Relaxed structures: Ag2HgSiS3Se

In Ag2HgSiS3Se, every Ag atom was replaced by Li, Na or Au. Each began in the structure of Ag2HgSiS3Se, and the atoms and the lattice relaxed within its symmetry.

Ag2HgSiS3Se (Cm), relaxed in r2SCAN (our DFT code):
{"group": "Cm", "cell": {"a": 8.04, "b": 7.895, "c": 7.047, "beta": 124.14}, "sites": [["Ag", "4b", 0.4877, 0.2759, 0.999], ["Hg", "2a", 0.0209, 0.5, 0.5047], ["S", "2a", 0.13, 0, 0.3062], ["S", "4b", 0.1159, 0.2166, 0.74], ["Se", "2a", 0.177, 0.5, 0.2628], ["Si", "2a", 0.0207, 0, 0.5205]]}

Ag2HgSiS3Se (Cm), relaxed in SOGGA (VASP):
{"group": "Cm", "cell": {"a": 7.984, "b": 7.78, "c": 6.907, "beta": 124.73}, "sites": [["Ag", "4b", 0.4822, 0.2802, 0.9968], ["Hg", "2a", 0.032, 0.5, 0.5104], ["S", "2a", 0.1359, 0, 0.3063], ["S", "4b", 0.1156, 0.2187, 0.7467], ["Se", "2a", 0.1718, 0.5, 0.2505], ["Si", "2a", 0.0203, 0, 0.5181]]}

Ag2HgSiS3Se (Cm), relaxed in PBEsol+D3 (GPAW):
{"group": "Cm", "cell": {"a": 7.955, "b": 7.78, "c": 6.773, "beta": 124.46}, "sites": [["Ag", "4b", 0.0241, 0.2249, 0.9992], ["Hg", "2a", 0.4666, 0, 0.4957], ["S", "2a", 0.3583, 0.5, 0.6948], ["S", "4b", 0.3874, 0.28, 0.2525], ["Se", "2a", 0.3217, 0, 0.7544], ["Si", "2a", 0.4747, 0.5, 0.4796]]}

Ag2HgSiS3Se (Cm), relaxed in r2SCAN+D3(BJ)-ATM (our DFT code):
{"group": "Cm", "cell": {"a": 8.016, "b": 7.84, "c": 7.006, "beta": 124.14}, "sites": [["Ag", "4b", 0.4834, 0.2788, 0.9987], ["Hg", "2a", 0.027, 0.5, 0.5053], ["S", "2a", 0.1349, 0, 0.3095], ["S", "4b", 0.1139, 0.2173, 0.7408], ["Se", "2a", 0.1778, 0.5, 0.2583], ["Si", "2a", 0.0214, 0, 0.5201]]}

Li2HgSiS3Se (Cm), relaxed in HSE06 (our DFT code):
{"group": "Cm", "cell": {"a": 7.886, "b": 7.806, "c": 6.78, "beta": 124.91}, "sites": [["Hg", "2a", 0.4942, 0, 0.4933], ["Li", "4b", 0.0013, 0.2367, 0.9993], ["S", "2a", 0.3893, 0.5, 0.7206], ["S", "4b", 0.3715, 0.2842, 0.2459], ["Se", "2a", 0.3333, 0, 0.7431], ["Si", "2a", 0.4818, 0.5, 0.4805]]}

Li2HgSiS3Se (Cm), relaxed in PBEsol+D3 (GPAW):
{"group": "Cm", "cell": {"a": 7.803, "b": 7.703, "c": 6.656, "beta": 125.03}, "sites": [["Hg", "2a", 0.4908, 0, 0.4909], ["Li", "4b", 0.0039, 0.2357, 0.9997], ["S", "2a", 0.3873, 0.5, 0.7244], ["S", "4b", 0.3699, 0.2826, 0.2398], ["Se", "2a", 0.3368, 0, 0.7519], ["Si", "2a", 0.4819, 0.5, 0.4818]]}

Li2HgSiS3Se (Cm), relaxed in r2SCAN+D3(BJ)-ATM (our DFT code):
{"group": "Cm", "cell": {"a": 7.875, "b": 7.792, "c": 6.718, "beta": 125.29}, "sites": [["Hg", "2a", 0.4933, 0, 0.4936], ["Li", "4b", 0.0017, 0.2365, 0.9993], ["S", "2a", 0.3906, 0.5, 0.7231], ["S", "4b", 0.3702, 0.2844, 0.2424], ["Se", "2a", 0.3349, 0, 0.7473], ["Si", "2a", 0.4816, 0.5, 0.4804]]}

Na2HgSiS3Se (Cm), relaxed in HSE06 (our DFT code):
{"group": "Cm", "cell": {"a": 7.73, "b": 7.784, "c": 6.773, "beta": 111.32}, "sites": [["Hg", "2a", 0.037, 0.5, 0.5139], ["Na", "4b", 0.4387, 0.261, 0.0313], ["S", "2a", 0.1813, 0, 0.2953], ["S", "4b", 0.0925, 0.2143, 0.7161], ["Se", "2a", 0.238, 0.5, 0.2609], ["Si", "2a", 0.0371, 0, 0.5074]]}

Na2HgSiS3Se (Cm), relaxed in PBEsol+D3 (GPAW):
{"group": "Cm", "cell": {"a": 7.527, "b": 7.683, "c": 6.518, "beta": 109.39}, "sites": [["Hg", "2a", 0.0439, 0.5, 0.5325], ["Na", "4b", 0.4301, 0.2539, 0.0389], ["S", "2a", 0.1933, 0, 0.2783], ["S", "4b", 0.0912, 0.2116, 0.7195], ["Se", "2a", 0.2376, 0.5, 0.2484], ["Si", "2a", 0.0382, 0, 0.4962]]}

Na2HgSiS3Se (Cm), relaxed in r2SCAN+D3(BJ)-ATM (our DFT code):
{"group": "Cm", "cell": {"a": 7.612, "b": 7.755, "c": 6.592, "beta": 109.83}, "sites": [["Hg", "2a", 0.0425, 0.5, 0.5249], ["Na", "4b", 0.4321, 0.2542, 0.0401], ["S", "2a", 0.1888, 0, 0.2829], ["S", "4b", 0.0909, 0.2117, 0.7169], ["Se", "2a", 0.2399, 0.5, 0.2507], ["Si", "2a", 0.0384, 0, 0.4997]]}

Au2HgSiS3Se (Cm), relaxed in HSE06 (our DFT code):
{"group": "Cm", "cell": {"a": 8.969, "b": 7.599, "c": 7.244, "beta": 125.49}, "sites": [["Au", "4b", 0.3845, 0.3036, 0.9722], ["Hg", "2a", 0.1116, 0, 0.4756], ["S", "2a", 0.3218, 0.5, 0.6789], ["S", "4b", 0.3965, 0.2305, 0.291], ["Se", "2a", 0.4585, 0, 0.752], ["Si", "2a", 0.0297, 0.5, 0.4949]]}

Au2HgSiS3Se (Cm), relaxed in r2SCAN+D3(BJ)-ATM (our DFT code) (doubtful: it relaxed to a cell whose proportions differ from the given one's by over 8%):
{"group": "Cm", "cell": {"a": 8.384, "b": 7.71, "c": 7.054, "beta": 126.23}, "sites": [["Au", "4b", 0.4036, 0.3025, 0.9774], ["Hg", "2a", 0.0868, 0, 0.4862], ["S", "2a", 0.3445, 0.5, 0.6813], ["S", "4b", 0.3765, 0.2227, 0.2743], ["Se", "2a", 0.4639, 0, 0.7658], ["Si", "2a", 0.028, 0.5, 0.4912]]}

Na2HgSiS3Se (Cm), held on the lattice of Ag2HgSiS3Se, relaxed in HSE06 (our DFT code):
{"group": "Cm", "cell": {"a": 8.015, "b": 7.917, "c": 7.099, "beta": 123.84}, "sites": [["Hg", "2a", 0.4816, 0, 0.4963], ["Na", "4b", 0.0104, 0.2313, 0.9972], ["S", "2a", 0.3645, 0.5, 0.6852], ["S", "4b", 0.3919, 0.2838, 0.2726], ["Se", "2a", 0.316, 0, 0.727], ["Si", "2a", 0.4775, 0.5, 0.4798]]}

Na2HgSiS3Se (Cm), held on the lattice of Ag2HgSiS3Se, relaxed in PBEsol (our DFT code):
{"group": "Cm", "cell": {"a": 7.992, "b": 7.85, "c": 6.944, "beta": 124.6}, "sites": [["Hg", "2a", 0.0414, 0.5, 0.5026], ["Na", "4b", 0.4754, 0.2754, 0.0065], ["S", "2a", 0.156, 0, 0.3283], ["S", "4b", 0.0958, 0.2196, 0.7283], ["Se", "2a", 0.1866, 0.5, 0.2503], ["Si", "2a", 0.0292, 0, 0.5213]]}

Na2HgSiS3Se (Cm), held on the lattice of Ag2HgSiS3Se, relaxed in r2SCAN (our DFT code):
{"group": "Cm", "cell": {"a": 8.042, "b": 7.891, "c": 7.045, "beta": 124.14}, "sites": [["Hg", "2a", 0.0296, 0.5, 0.5019], ["Na", "4b", 0.4822, 0.2716, 0.0039], ["S", "2a", 0.1439, 0, 0.3211], ["S", "4b", 0.1028, 0.2166, 0.7291], ["Se", "2a", 0.1865, 0.5, 0.2621], ["Si", "2a", 0.0256, 0, 0.5208]]}

Na2HgSiS3Se (Cm), held on the lattice of Ag2HgSiS3Se, relaxed in PBEsol+D3 (GPAW):
{"group": "Cm", "cell": {"a": 7.955, "b": 7.781, "c": 6.772, "beta": 124.47}, "sites": [["Hg", "2a", 0.4463, 0, 0.4985], ["Na", "4b", 0.0345, 0.2249, 0.987], ["S", "2a", 0.3312, 0.5, 0.6681], ["S", "4b", 0.4119, 0.2792, 0.271], ["Se", "2a", 0.308, 0, 0.766], ["Si", "2a", 0.4659, 0.5, 0.4792]]}

Na2HgSiS3Se (Cm), held on the lattice of Ag2HgSiS3Se, relaxed in r2SCAN+D3(BJ)-ATM (our DFT code):
{"group": "Cm", "cell": {"a": 8.017, "b": 7.839, "c": 7.006, "beta": 124.16}, "sites": [["Hg", "2a", 0.0351, 0.5, 0.5015], ["Na", "4b", 0.4786, 0.273, 0.0048], ["S", "2a", 0.1486, 0, 0.324], ["S", "4b", 0.1001, 0.2175, 0.7297], ["Se", "2a", 0.1877, 0.5, 0.2569], ["Si", "2a", 0.027, 0, 0.5208]]}
